Relaxed structures: GaAs

In GaAs, every Ga atom was replaced by Al or In. Each began in the structure of GaAs, and the atoms and the lattice relaxed within its symmetry.

AlAs (P63mc), held on the lattice of GaAs, relaxed in r2SCAN (our DFT code):
{"group": "P6_3mc", "cell": {"a": 3.994, "c": 6.587}, "sites": [["Al", "2b", "1/3", "2/3", 0], ["As", "2b", "1/3", "2/3", 0.374]]}

AlAs (P63mc), held on the lattice of GaAs, relaxed in LDA (our DFT code):
{"group": "P6_3mc", "cell": {"a": 3.948, "c": 6.511}, "sites": [["Al", "2b", "1/3", "2/3", 0.0001], ["As", "2b", "1/3", "2/3", 0.3739]]}

AlAs (P63mc), held on the lattice of GaAs, relaxed in r2SCAN+rVV10 (VASP):
{"group": "P6_3mc", "cell": {"a": 3.98, "c": 6.57}, "sites": [["Al", "2b", "1/3", "2/3", 0.0001], ["As", "2b", "1/3", "2/3", 0.3739]]}
